Relaxed structures: Fe3Ni

In Fe3Ni, every Fe atom was replaced by Mn, W or Pt. Each began in the structure of Fe3Ni, and the atoms and the lattice relaxed within its symmetry.

Mn3Ni (Pm-3m), spin-polarized, not the ground state, relaxed in PBE (VASP):
{"group": "Pm-3m", "cell": {"a": 3.497}, "sites": [["Mn", "3c", 0, 0.5, 0.5], ["Ni", "1a", 0, 0, 0]]}

W3Ni (Pm-3m), relaxed in PBE (VASP):
{"group": "Pm-3m", "cell": {"a": 3.905}, "sites": [["Ni", "1a", 0, 0, 0], ["W", "3c", 0, 0.5, 0.5]]}

Pt3Ni (Pm-3m), held on the lattice of Fe3Ni, spin-polarized, relaxed in PBE (VASP):
{"group": "Pm-3m", "cell": {"a": 3.594}, "sites": [["Ni", "1a", 0, 0, 0], ["Pt", "3c", 0, 0.5, 0.5]]}
